Relaxed structures: NiAuSn4

One point defect at a time was put into NiAuSn4: Sn-on-Au antisite; C interstitial. The perfect cell has 24 atoms. Its lattice was held, and the atoms relaxed.

A neutral Sn-on-Au antisite in NiAuSn4 (P4/mmm), 24-atom cell, relaxed in r2SCAN:
{"group": "I4/mmm", "cell": {"a": 9.064, "c": 13.271}, "sites": [["Au", "2a", 0, 0, 0], ["Au", "4c", 0, 0.5, 0], ["Ni", "8f", 0.25, 0.25, 0.25], ["Sn", "2b", 0, 0, 0.5], ["Sn", "16n", 0, 0.2493, 0.1319], ["Sn", "16n", 0, 0.258, 0.3596]]}

A neutral Sn-on-Au antisite in NiAuSn4 (P4/mmm), 24-atom cell, relaxed in PBEsol:
{"group": "I4/mmm", "cell": {"a": 9.019, "c": 13.183}, "sites": [["Au", "2a", 0, 0, 0], ["Au", "4c", 0, 0.5, 0], ["Ni", "8f", 0.25, 0.25, 0.25], ["Sn", "2b", 0, 0, 0.5], ["Sn", "16n", 0, 0.2492, 0.1318], ["Sn", "16n", 0, 0.2583, 0.3597]]}

A neutral Sn-on-Au antisite in NiAuSn4 (P4/mmm), 24-atom cell, relaxed in r2SCAN+rVV10:
{"group": "I4/mmm", "cell": {"a": 9.023, "c": 13.2}, "sites": [["Au", "2a", 0, 0, 0], ["Au", "4c", 0, 0.5, 0], ["Ni", "8f", 0.25, 0.25, 0.25], ["Sn", "2b", 0, 0, 0.5], ["Sn", "16n", 0, 0.2493, 0.1319], ["Sn", "16n", 0, 0.2579, 0.3598]]}

A neutral C interstitial in NiAuSn4 (P4/mmm), 24-atom cell, relaxed in r2SCAN:
25
Lattice="0 9.0643 0 -9.0643 0 0 4.5322 4.5322 6.6354" pbc="T T T"
Ni -4.485 4.505 0.027
Ni -9.001 9.02 0.033
Ni -4.51 8.997 0.038
C -0.904 3.524 0.499
Sn -6.748 4.561 1.527
Sn 0.12 6.757 1.529
Sn -4.578 2.154 1.558
Sn -4.512 6.738 1.611
Sn -2.288 8.926 1.559
Sn -6.765 8.993 1.608
Sn -2.494 4.35 1.743
Sn -0.086 1.94 1.757
Au 2.212 2.337 3.276
Au -2.106 6.648 3.273
Au -6.669 6.838 3.449
Au -2.334 11.172 3.429
Sn 2.301 4.52 5.12
Sn 0.078 6.746 5.118
Sn -2.099 8.932 5.052
Sn -4.57 11.413 5.054
Sn -2.208 4.474 5.159
Sn 0.026 11.301 5.161
Sn -4.482 6.786 5.264
Sn 2.343 9.039 5.251
Ni -4.224 9.286 6.437

A neutral C interstitial in NiAuSn4 (P4/mmm), 24-atom cell, relaxed in PBEsol:
25
Lattice="0 9.0195 0 -9.0195 0 0 4.5097 4.5097 6.5917" pbc="T T T"
Ni -4.465 4.481 0.033
Ni -8.958 8.971 0.039
Ni -4.483 8.957 0.04
C -0.901 3.5 0.479
Sn -6.725 4.519 1.524
Sn 0.098 6.716 1.527
Sn -4.547 2.148 1.552
Sn -4.497 6.705 1.604
Sn -6.728 8.942 1.601
Sn -2.275 8.891 1.554
Sn -0.067 1.935 1.745
Sn -2.473 4.348 1.73
Au 2.216 2.304 3.272
Au -2.121 6.632 3.271
Au -6.659 6.782 3.414
Au -2.305 11.135 3.402
Sn -2.082 8.902 5.015
Sn -4.536 11.364 5.016
Sn -2.194 4.455 5.131
Sn 2.291 4.497 5.092
Sn 0.076 6.715 5.089
Sn 0.031 11.247 5.133
Sn -4.455 6.739 5.204
Sn 2.322 8.997 5.194
Ni -4.21 9.235 6.38

A neutral C interstitial in NiAuSn4 (P4/mmm), 24-atom cell, relaxed in r2SCAN+rVV10:
25
Lattice="0 9.023 0 -9.023 0 0 4.5115 4.5115 6.5999" pbc="T T T"
Ni -4.466 4.486 0.026
Ni -8.959 8.976 0.034
Ni -4.487 8.958 0.037
C -0.909 3.494 0.499
Sn -6.724 4.538 1.52
Sn 0.117 6.72 1.522
Sn -4.555 2.147 1.551
Sn -4.492 6.707 1.605
Sn -2.276 8.888 1.552
Sn -6.732 8.951 1.602
Sn -2.484 4.336 1.738
Sn -0.08 1.927 1.754
Au 2.206 2.326 3.26
Au -2.098 6.621 3.257
Au -6.638 6.809 3.432
Au -2.324 11.121 3.413
Sn -2.089 8.89 5.023
Sn -4.551 11.362 5.026
Sn -2.197 4.454 5.129
Sn 2.292 4.503 5.092
Sn 0.081 6.717 5.09
Sn 0.027 11.251 5.131
Sn -4.454 6.753 5.231
Sn 2.332 9.007 5.217
Ni -4.211 9.238 6.394
